Crystal record: NbCl2Br2 (Cm)

The starting structure is that of NbBr4 (C2/m), with half of the Br replaced by Cl in one ordered arrangement.

PBE+D3(BJ): plane-wave DFT (GPAW), gave the structure
PBE0@PBE: hybrid DFT (GPAW), at the PBE+D3(BJ) geometry
PET-OMat-S+D3(BJ): machine-learned potential, relaxed for itself

Computing times, on virtual CPUs of a shared server
Method | k-points | One run
PBE+D3(BJ) (GPAW) | 5×5×4 | 3.3 min on 2 CPUs
r2SCAN (Quantum ESPRESSO) | 5×5×4 | not given
PBE0@PBE (GPAW) | 3×3×2 | 3.5 min on 2 CPUs
PET-OMat-S+D3(BJ) | n/a | under 1 s on 1 CPU
One run is the wall time to compute the 10-atom cell from scratch, at fixed geometry with those k-points, plus any analysis of its bands, orbitals and charges, which differs between methods.

The formation energy's elemental references include the Br2 molecule.

The crystal is monoclinic (Cm). Its primitive cell in JSON:
{"lattice_angstrom": [[6.0407, -3.4822, -0.0587], [6.0407, 3.4822, -0.0587], [-5.5533, 0.0, 6.374]], "species": ["Cl", "Cl", "Cl", "Cl", "Br", "Br", "Br", "Br", "Nb", "Nb"], "fractional": [[0.2069, 0.2069, 0.1661], [0.2107, 0.7256, 0.695], [0.7256, 0.2107, 0.695], [0.3216, 0.3216, 0.8487], [0.7724, 0.7724, 0.8113], [0.2786, 0.7844, 0.3149], [0.7844, 0.2786, 0.3149], [0.701, 0.701, 0.1628], [0.2181, 0.7808, 0.9957], [0.7808, 0.2181, 0.9957]]}

At 0 K, PBE+D3(BJ) finds no imaginary vibration at the zone centre.

Property | PBE+D3(BJ) | PBE0@PBE | PET-OMat-S+D3(BJ)
Band gap (eV) | 0.86 | 2.47 | n/a
Formation energy (eV/atom) | −1.275 | n/a | −1.341
Volume per atom (Å³) | 26.59 | n/a | 27.21
Bulk modulus (GPa) | 17 | n/a | 14
Harmonic-mean electron mass (m_e) | 1.688 | n/a | n/a

In PBE+D3(BJ) the gap is nearly direct; the valence edge is mainly Nb d; the conduction edge is mainly Nb d.